Relaxed structures: HfTi2N3

One point defect at a time was put into HfTi2N3: N vacancy (next to 3 Hf and 3 Ti); Hf-on-Ti antisite; Hf vacancy. The perfect cell has 24 atoms. Its lattice was held, and the atoms relaxed.

A neutral N vacancy (next to 3 Hf and 3 Ti) in HfTi2N3 (P-3m1), 24-atom cell, relaxed in PBE (VASP):
{"group": "P3m1", "cell": {"a": 6.185, "c": 7.492}, "sites": [["Hf", "1b", "1/3", "2/3", 0.0022], ["Hf", "3d", 0.3349, 0.1674, 0.9987], ["N", "1b", "1/3", "2/3", 0.4984], ["N", "1c", "2/3", "1/3", 0.8264], ["N", "3d", 0.1675, 0.335, 0.8232], ["N", "3d", 0.3313, 0.1656, 0.4985], ["N", "3d", 0.5002, 0.0004, 0.1757], ["Ti", "1a", 0, 0, 0.6541], ["Ti", "1c", "2/3", "1/3", 0.3417], ["Ti", "3d", 0.1726, 0.3451, 0.3461], ["Ti", "3d", 0.5009, 0.0018, 0.6584]]}

A neutral Hf-on-Ti antisite in HfTi2N3 (P-3m1), 24-atom cell, relaxed in PBE (VASP):
{"group": "P3m1", "cell": {"a": 6.185, "c": 7.492}, "sites": [["Hf", "1a", 0, 0, 0.6569], ["Hf", "1b", "1/3", "2/3", 0.9997], ["Hf", "3d", 0.3353, 0.1676, 0.0036], ["N", "1a", 0, 0, 0.1764], ["N", "1b", "1/3", "2/3", 0.5006], ["N", "1c", "2/3", "1/3", 0.8248], ["N", "3d", 0.0001, 0.5, 0.1756], ["N", "3d", 0.1678, 0.3356, 0.8278], ["N", "3d", 0.3382, 0.1691, 0.4963], ["Ti", "1c", "2/3", "1/3", 0.344], ["Ti", "3d", 0.0012, 0.5006, 0.6571], ["Ti", "3d", 0.1706, 0.3412, 0.3389]]}

A neutral Hf vacancy in HfTi2N3 (P-3m1), 24-atom cell, relaxed in PBE (VASP):
{"group": "P-3m1", "cell": {"a": 6.185, "c": 7.492}, "sites": [["Hf", "3e", 0, 0.5, 0], ["N", "1b", 0, 0, 0.5], ["N", "2d", "1/3", "2/3", 0.8264], ["N", "3f", 0, 0.5, 0.5], ["N", "6i", 0.1723, 0.3446, 0.1804], ["Ti", "2d", "1/3", "2/3", 0.3531], ["Ti", "6i", 0.1592, 0.3184, 0.666]]}
